C12H16NiO2Se8 (P-1)

C12H16NiO2Se8 was modelled from C12H16NiO2S8 (P-1) by replacing S by Se.

rVV10: plane-wave DFT (our DFT code), gave the structure
HSE06+D3(BJ): hybrid DFT (our DFT code), relaxed for itself
rev-vdW-DF2+U: plane-wave DFT (VASP; U = 6.2 eV on Ni d), at the rVV10 geometry

Computing times, on virtual CPUs of a shared AMD EPYC server
Method | k-points | One run
rVV10 (our DFT code) | 4×4×4 | 77 s on 2 CPUs
rev-vdW-DF2+U (VASP) | 4×4×4 | not given
r2SCAN+D3(BJ) (VASP) | 4×4×4 | not given
TM (VASP) | 4×4×4 | not given
HISS (our DFT code) | 4×4×4 | 3.9 min on 8 CPUs
HSE06+D3(BJ) (our DFT code) | 4×4×4 | 6.7 min on 8 CPUs
One run is the wall time to compute the 39-atom cell from scratch, at fixed geometry with those k-points, plus any analysis of its bands, orbitals and charges, which differs between methods.

An atom moved by 0.9 Å as the cell relaxed, so its bonds may not be those that it was built with. The properties listed below are for a state with no moment on Ni. The formation energy's elemental references include diamond-cubic C. HSE06+D3(BJ) (our DFT code): In tests on layered crystals, this functional made a layer's own lattice about 1% too small, and put the layers about 3% too close.

Triclinic, P-1 (No. 2), with a = 8.073 Å, b = 8.500 Å, c = 8.575 Å, α = 101.0°, β = 113.0°, γ = 96.5°
H 2i (0.193, 0.536, 0.410), 2i (0.162, 0.643, 0.242), 2i (0.134, 0.065, 0.188), 2i (0.046, 0.246, 0.163), 2i (0.135, 0.437, 0.736), 2i (0.063, 0.219, 0.683), 2i (0.143, 0.109, 0.490), 2i (0.281, 0.278, 0.474)
C 2i (0.158, 0.647, 0.369), 2i (0.666, 0.189, 0.129), 2i (0.603, 0.247, 0.252), 2i (0.055, 0.147, 0.229), 2i (0.028, 0.330, 0.639), 2i (0.137, 0.211, 0.427)
O 2i (0.027, 0.317, 0.470)
Se 2i (0.638, 0.166, 0.457), 2i (0.798, 0.012, 0.132), 2i (0.373, 0.718, 0.062), 2i (0.479, 0.422, 0.235)
Ni 1e (1/2, 1/2, 0)

Property | rVV10 | HSE06+D3(BJ) | rev-vdW-DF2+U
Band gap (eV) | 0.25 | 0.89 | 0.13
Formation energy (eV/atom) | −0.034 | −0.017 | n/a
Volume per atom (Å³) | 13.34 | 13.00 | n/a

The rVV10 gap is so narrow that the bands may be crossed or inverted.